Relaxed structures: InAl2

Biaxial strain was applied to InAl2 in the (0001) plane. Positive strain is tensile. Indices refer to the conventional cell of the ordered crystal (P-3m1). On the cubic axes of the simpler crystal in which Al and In aren't told apart, (0001) is of the type {111}. The atoms and the rest of the lattice relaxed, so that the only stress is the imposed one.

InAl2 (P-3m1), relaxed in r2SCAN (VASP):
{"group": "P-3m1", "cell": {"a": 3.009, "c": 7.445}, "sites": [["Al", "2d", "1/3", "2/3", 0.6491], ["In", "1a", 0, 0, 0]]}

InAl2 (P-3m1), relaxed in PBEsol (GPAW):
{"group": "P-3m1", "cell": {"a": 3.008, "c": 7.467}, "sites": [["Al", "2d", "1/3", "2/3", 0.6512], ["In", "1a", 0, 0, 0]]}

InAl2 (P-3m1), relaxed in WC (SIESTA):
{"group": "P-3m1", "cell": {"a": 3.029, "c": 7.467}, "sites": [["Al", "2d", "1/3", "2/3", 0.6512], ["In", "1a", 0, 0, 0]]}

InAl2 (P-3m1), -1% biaxial strain in the (0001) plane, relaxed in r2SCAN (VASP):
{"group": "P-3m1", "cell": {"a": 2.979, "c": 7.497}, "sites": [["Al", "2d", "1/3", "2/3", 0.6493], ["In", "1a", 0, 0, 0]]}

InAl2 (P-3m1), -1% biaxial strain in the (0001) plane, relaxed in PBEsol (GPAW):
{"group": "P-3m1", "cell": {"a": 2.978, "c": 7.509}, "sites": [["Al", "2d", "1/3", "2/3", 0.6512], ["In", "1a", 0, 0, 0]]}

InAl2 (P-3m1), -1% biaxial strain in the (0001) plane, relaxed in WC (SIESTA):
{"group": "P-3m1", "cell": {"a": 2.998, "c": 7.517}, "sites": [["Al", "2d", "1/3", "2/3", 0.6512], ["In", "1a", 0, 0, 0]]}

InAl2 (P-3m1), -2% biaxial strain in the (0001) plane, relaxed in r2SCAN (VASP):
{"group": "P-3m1", "cell": {"a": 2.949, "c": 7.587}, "sites": [["Al", "2d", "1/3", "2/3", 0.6488], ["In", "1a", 0, 0, 0]]}

InAl2 (P-3m1), -2% biaxial strain in the (0001) plane, relaxed in PBEsol (GPAW):
{"group": "P-3m1", "cell": {"a": 2.948, "c": 7.556}, "sites": [["Al", "2d", "1/3", "2/3", 0.6512], ["In", "1a", 0, 0, 0]]}

InAl2 (P-3m1), -2% biaxial strain in the (0001) plane, relaxed in WC (SIESTA):
{"group": "P-3m1", "cell": {"a": 2.968, "c": 7.568}, "sites": [["Al", "2d", "1/3", "2/3", 0.6511], ["In", "1a", 0, 0, 0]]}

InAl2 (P-3m1), -3% biaxial strain in the (0001) plane, relaxed in r2SCAN (VASP):
{"group": "P-3m1", "cell": {"a": 2.919, "c": 7.695}, "sites": [["Al", "2d", "1/3", "2/3", 0.6477], ["In", "1a", 0, 0, 0]]}

InAl2 (P-3m1), -3% biaxial strain in the (0001) plane, relaxed in PBEsol (GPAW):
{"group": "P-3m1", "cell": {"a": 2.918, "c": 7.678}, "sites": [["Al", "2d", "1/3", "2/3", 0.6502], ["In", "1a", 0, 0, 0]]}

InAl2 (P-3m1), -3% biaxial strain in the (0001) plane, relaxed in WC (SIESTA):
{"group": "P-3m1", "cell": {"a": 2.938, "c": 7.66}, "sites": [["Al", "2d", "1/3", "2/3", 0.6505], ["In", "1a", 0, 0, 0]]}

InAl2 (P-3m1), -3% biaxial strain in the (0001) plane, other dimensions held, relaxed in r2SCAN (VASP):
{"group": "P-3m1", "cell": {"a": 2.919, "c": 7.444}, "sites": [["Al", "2d", "1/3", "2/3", 0.6499], ["In", "1a", 0, 0, 0]]}

InAl2 (P-3m1), -3% biaxial strain in the (0001) plane, other dimensions held, relaxed in PBEsol (GPAW):
{"group": "P-3m1", "cell": {"a": 2.918, "c": 7.467}, "sites": [["Al", "2d", "1/3", "2/3", 0.6517], ["In", "1a", 0, 0, 0]]}

InAl2 (P-3m1), -3% biaxial strain in the (0001) plane, other dimensions held, relaxed in WC (SIESTA):
{"group": "P-3m1", "cell": {"a": 2.938, "c": 7.467}, "sites": [["Al", "2d", "1/3", "2/3", 0.6517], ["In", "1a", 0, 0, 0]]}
